Relaxed structures: Nb2AsP

Films of Nb2AsP with (010) faces were cut to different thicknesses. Each has the bulk's composition, and bare surfaces. Indices refer to the conventional cell of the ordered crystal (Imm2). On the tetragonal axes of the simpler crystal in which P and As aren't told apart, (010) is of the type {100}. The in-plane lattice was held at the bulk's, and all atoms relaxed.

The (010) surface of Nb2AsP (Imm2), 8.6 Å film, relaxed in PBE (VASP):
20
Lattice="3.3848 0 0 0 11.5939 0 0 0 19.857" pbc="T T F"
As 1.692 4.788 6.387
P 0 1.729 6.603
Nb 1.692 11.527 6.576
Nb 0 8.82 6.651
Nb 1.692 2.865 8.138
Nb 0 5.844 8.163
P 1.692 7.777 8.184
As 0 10.671 8.307
Nb 1.692 0.165 9.928
P 0 2.048 9.928
As 1.692 4.864 9.928
Nb 0 8.629 9.928
As 0 10.671 11.55
Nb 1.692 2.865 11.719
Nb 0 5.844 11.694
P 1.692 7.777 11.673
Nb 0 8.82 13.206
P 0 1.729 13.254
Nb 1.692 11.527 13.281
As 1.692 4.788 13.47
